Magnetic moments of SrMnTaO5 (C2/c)

The starting structure is that of CaAlTaO5 (C2/c), with Al replaced by Mn, and Ca replaced by Sr.

Method
VASP relaxed the atoms and the lattice in PBE+U, with PBE PAW potentials (O, Mn_pv, Sr_sv, Ta_pv), a 520 eV cutoff, Gaussian smearing of 0.05 eV, U = 3.9 eV on Mn d and 5×5×3 k-points along the computed cell's own vectors. r2SCAN was run once at that geometry, with no U, from the same starting spins. The spins are collinear and spin–orbit coupling is left out, so no moment has an orbital part. An atom's moment is the part within a sphere round it, so the atoms' moments needn't add up to the cell's. In a test, such moments on V to Ni lay typically 0.2 to 0.4 μB from measured ordered moments. In a test, a search of spin orders like the one below ended with antiparallel spins for three in four known antiferromagnets, and with parallel ones for seven in eight ferromagnets.

Computing times, on virtual CPUs of a shared Intel Xeon server
Method | k-points | Work | Runs | Total CPU time
PBE+U (VASP) | 5×5×3 | 1 cell of 16 atoms, relaxed | 5 | 51 min
r2SCAN (VASP) | 5×5×3 | 1 cell of 16 atoms, fixed geometry | 1 | 24 min
A total includes any relaxation, mostly from another method's geometry, and further runs for band edges, spin states, other properties or references, whose cells and meshes can differ.

The PBE+U formation energy is against the pure elements, each relaxed by the same method but with no U on Mn. It includes the fitted corrections of Wang et al. (2021) that the Materials Project uses: −0.687 eV for each O and −1.668 eV for each Mn. In a test on known compounds, such values lay typically 0.05 eV per atom from measured enthalpies, and over 0.18 in one case of ten. It doesn't show whether the crystal is stable against other compounds.

Structure
The crystal is monoclinic (C2/c). Its 16-atom cell in fractional coordinates:
a, b, c = 5.818, 5.818, 7.589 Å; α, β, γ = 101.51°, 101.51°, 111.38°
O 0.061 0.939 0.25
O 0.939 0.061 0.75
O 0.1306 0.7325 0.9138
O 0.2675 0.8694 0.5862
O 0.8694 0.2675 0.0862
O 0.7325 0.1306 0.4138
O 0.3592 0.2778 0.0781
O 0.7222 0.6408 0.4219
O 0.6408 0.7222 0.9219
O 0.2778 0.3592 0.5781
Mn 0.6727 0.3273 0.25
Mn 0.3273 0.6727 0.75
Sr 0.3237 0.6763 0.25
Sr 0.6763 0.3237 0.75
Ta 0 0 0.5
Ta 0 0 0

Spin moments in μB, in the same order of atoms:
PBE+U: 0.00 0.00 0.01 0.01 −0.01 −0.01 0.00 0.00 0.00 0.00 3.77 −3.77 0.00 0.00 0.00 0.00
r2SCAN: 0.00 0.00 −0.02 −0.02 0.02 0.02 0.03 0.03 −0.03 −0.03 3.60 −3.60 0.00 0.00 0.00 0.00

Results
Property | Method and value
Net spin moment of the 16-atom cell | PBE+U gives 0.00 μB, r2SCAN gives 0.00 μB
Formation energy | PBE+U gives −2.953 eV/atom
Volume | PBE+U gives 13.98 Å³ per atom

In PBE+U the state given has antiparallel spins that cancel, and a gap at the computed k-points. Its spins started with sizes of 5 μB on Mn. The crystal was first relaxed from a start with parallel spins, and one other pattern of signs was then tried at that geometry. That lay 2 meV per atom of Mn below the first state, so it was relaxed in its turn and is the one given. The first had parallel spins, with a net moment of 8.00 μB for this cell. So small a difference leaves the true order open. The relaxation kept the symmetry of the atoms and their starting spins. Any distortions of under 0.02 Å were then averaged out.